Relaxed structures: Ca2Zn3Ga4Si

In Ca2Zn3Ga4Si, one Ga atom in 12 (site 2 of 3) was replaced by Li, In or Hg. All runs used one cell of 30 atoms, in which the atoms and the lattice relaxed.

Li substituting for Ga (site 2 of 3) in Ca2Zn3Ga4Si (C222), 1 in 12, relaxed in r2SCAN:
{"group": "C222", "cell": {"a": 5.872, "b": 17.658, "c": 10.84}, "sites": [["Ca", "4k", 0.25, 0.25, 0.2515], ["Ca", "8l", 0.2479, 0.4157, 0.75], ["Ga", "2c", 0, 0.5, 0.5], ["Ga", "4h", 0, 0.1621, 0.5], ["Ga", "4h", 0, 0.3312, 0.5], ["Ga", "4k", 0.25, 0.25, 0.8626], ["Ga", "8l", 0.2492, 0.0829, 0.1389], ["Li", "2d", 0, 0, 0.5], ["Si", "2b", 0, 0.5, 0], ["Si", "4g", 0, 0.166, 0], ["Zn", "2a", 0, 0, 0], ["Zn", "4g", 0, 0.3334, 0], ["Zn", "4k", 0.25, 0.25, 0.6363], ["Zn", "8l", 0.2427, 0.4155, 0.3641]]}

Li substituting for Ga (site 2 of 3) in Ca2Zn3Ga4Si (C222), 1 in 12, relaxed in PBEsol:
{"group": "C222", "cell": {"a": 5.837, "b": 17.557, "c": 10.775}, "sites": [["Ca", "4k", 0.25, 0.25, 0.2501], ["Ca", "8l", 0.2479, 0.4157, 0.7515], ["Ga", "2c", 0, 0.5, 0.5], ["Ga", "4h", 0, 0.1623, 0.5], ["Ga", "4h", 0, 0.3314, 0.5], ["Ga", "4k", 0.25, 0.25, 0.8622], ["Ga", "8l", 0.2491, 0.083, 0.1392], ["Li", "2d", 0, 0, 0.5], ["Si", "2b", 0, 0.5, 0], ["Si", "4g", 0, 0.1661, 0], ["Zn", "2a", 0, 0, 0], ["Zn", "4g", 0, 0.3334, 0], ["Zn", "4k", 0.25, 0.25, 0.6366], ["Zn", "8l", 0.244, 0.416, 0.3639]]}

Li substituting for Ga (site 2 of 3) in Ca2Zn3Ga4Si (C222), 1 in 12, relaxed in HSE06:
{"group": "C222", "cell": {"a": 5.908, "b": 17.75, "c": 11.014}, "sites": [["Ca", "4k", 0.25, 0.25, 0.252], ["Ca", "8l", 0.247, 0.4156, 0.7501], ["Ga", "2c", 0, 0.5, 0.5], ["Ga", "4h", 0, 0.1619, 0.5], ["Ga", "4h", 0, 0.3313, 0.5], ["Ga", "4k", 0.25, 0.25, 0.8629], ["Ga", "8l", 0.2489, 0.083, 0.1388], ["Li", "2d", 0, 0, 0.5], ["Si", "2b", 0, 0.5, 0], ["Si", "4g", 0, 0.1659, 0], ["Zn", "2a", 0, 0, 0], ["Zn", "4g", 0, 0.3334, 0], ["Zn", "4k", 0.25, 0.25, 0.6374], ["Zn", "8l", 0.2434, 0.4158, 0.3631]]}

In substituting for Ga (site 2 of 3) in Ca2Zn3Ga4Si (C222), 1 in 12, relaxed in r2SCAN:
{"group": "C222", "cell": {"a": 5.855, "b": 17.58, "c": 11.029}, "sites": [["Ca", "4k", 0.25, 0.25, 0.2473], ["Ca", "8l", 0.2476, 0.0833, 0.7541], ["Ga", "2c", 0, 0.5, 0.5], ["Ga", "4h", 0, 0.1683, 0.5], ["Ga", "4h", 0, 0.3324, 0.5], ["Ga", "4k", 0.25, 0.25, 0.862], ["Ga", "8l", 0.2492, 0.4162, 0.1358], ["In", "2d", 0, 0, 0.5], ["Si", "2b", 0, 0.5, 0], ["Si", "4g", 0, 0.1674, 0], ["Zn", "2a", 0, 0, 0], ["Zn", "4g", 0, 0.3322, 0], ["Zn", "4k", 0.25, 0.25, 0.6403], ["Zn", "8l", 0.2391, 0.4129, 0.3566]]}

In substituting for Ga (site 2 of 3) in Ca2Zn3Ga4Si (C222), 1 in 12, relaxed in PBEsol:
{"group": "C222", "cell": {"a": 5.813, "b": 17.446, "c": 10.988}, "sites": [["Ca", "4k", 0.25, 0.25, 0.246], ["Ca", "8l", 0.2474, 0.0832, 0.7549], ["Ga", "2c", 0, 0.5, 0.5], ["Ga", "4h", 0, 0.1683, 0.5], ["Ga", "4h", 0, 0.3323, 0.5], ["Ga", "4k", 0.25, 0.25, 0.8615], ["Ga", "8l", 0.2493, 0.4163, 0.1365], ["In", "2d", 0, 0, 0.5], ["Si", "2b", 0, 0.5, 0], ["Si", "4g", 0, 0.1674, 0], ["Zn", "2a", 0, 0, 0], ["Zn", "4g", 0, 0.3324, 0], ["Zn", "4k", 0.25, 0.25, 0.641], ["Zn", "8l", 0.2389, 0.4128, 0.3563]]}

In substituting for Ga (site 2 of 3) in Ca2Zn3Ga4Si (C222), 1 in 12, relaxed in HSE06:
{"group": "C222", "cell": {"a": 5.895, "b": 17.707, "c": 11.169}, "sites": [["Ca", "4k", 0.25, 0.25, 0.2461], ["Ca", "8l", 0.2473, 0.0833, 0.7547], ["Ga", "2c", 0, 0.5, 0.5], ["Ga", "4h", 0, 0.1684, 0.5], ["Ga", "4h", 0, 0.3325, 0.5], ["Ga", "4k", 0.25, 0.25, 0.8628], ["Ga", "8l", 0.2491, 0.4163, 0.1354], ["In", "2d", 0, 0, 0.5], ["Si", "2b", 0, 0.5, 0], ["Si", "4g", 0, 0.1672, 0], ["Zn", "2a", 0, 0, 0], ["Zn", "4g", 0, 0.3324, 0], ["Zn", "4k", 0.25, 0.25, 0.6418], ["Zn", "8l", 0.2396, 0.413, 0.3557]]}

Hg substituting for Ga (site 2 of 3) in Ca2Zn3Ga4Si (C222), 1 in 12, relaxed in r2SCAN:
{"group": "C222", "cell": {"a": 5.853, "b": 17.583, "c": 10.999}, "sites": [["Ca", "4k", 0.25, 0.25, 0.2482], ["Ca", "8l", 0.2473, 0.0832, 0.7513], ["Ga", "2c", 0, 0.5, 0.5], ["Ga", "4h", 0, 0.1668, 0.5], ["Ga", "4h", 0, 0.3328, 0.5], ["Ga", "4k", 0.25, 0.25, 0.8617], ["Ga", "8l", 0.2493, 0.4164, 0.1365], ["Hg", "2d", 0, 0, 0.5], ["Si", "2b", 0, 0.5, 0], ["Si", "4g", 0, 0.167, 0], ["Zn", "2a", 0, 0, 0], ["Zn", "4g", 0, 0.3324, 0], ["Zn", "4k", 0.25, 0.25, 0.6391], ["Zn", "8l", 0.239, 0.4136, 0.3578]]}

Hg substituting for Ga (site 2 of 3) in Ca2Zn3Ga4Si (C222), 1 in 12, relaxed in PBEsol:
{"group": "C222", "cell": {"a": 5.812, "b": 17.445, "c": 10.965}, "sites": [["Ca", "4k", 0.25, 0.25, 0.2471], ["Ca", "8l", 0.2471, 0.0831, 0.7523], ["Ga", "2c", 0, 0.5, 0.5], ["Ga", "4h", 0, 0.1666, 0.5], ["Ga", "4h", 0, 0.3328, 0.5], ["Ga", "4k", 0.25, 0.25, 0.861], ["Ga", "8l", 0.2493, 0.4163, 0.137], ["Hg", "2d", 0, 0, 0.5], ["Si", "2b", 0, 0.5, 0], ["Si", "4g", 0, 0.1671, 0], ["Zn", "2a", 0, 0, 0], ["Zn", "4g", 0, 0.3324, 0], ["Zn", "4k", 0.25, 0.25, 0.6395], ["Zn", "8l", 0.2389, 0.4137, 0.3573]]}

Hg substituting for Ga (site 2 of 3) in Ca2Zn3Ga4Si (C222), 1 in 12, relaxed in HSE06:
{"group": "C222", "cell": {"a": 5.89, "b": 17.673, "c": 11.163}, "sites": [["Ca", "4k", 0.25, 0.25, 0.2482], ["Ca", "8l", 0.2471, 0.0832, 0.7514], ["Ga", "2c", 0, 0.5, 0.5], ["Ga", "4h", 0, 0.1665, 0.5], ["Ga", "4h", 0, 0.3332, 0.5], ["Ga", "4k", 0.25, 0.25, 0.8618], ["Ga", "8l", 0.249, 0.4163, 0.1362], ["Hg", "2d", 0, 0, 0.5], ["Si", "2b", 0, 0.5, 0], ["Si", "4g", 0, 0.1671, 0], ["Zn", "2a", 0, 0, 0], ["Zn", "4g", 0, 0.3323, 0], ["Zn", "4k", 0.25, 0.25, 0.6399], ["Zn", "8l", 0.2401, 0.414, 0.3568]]}
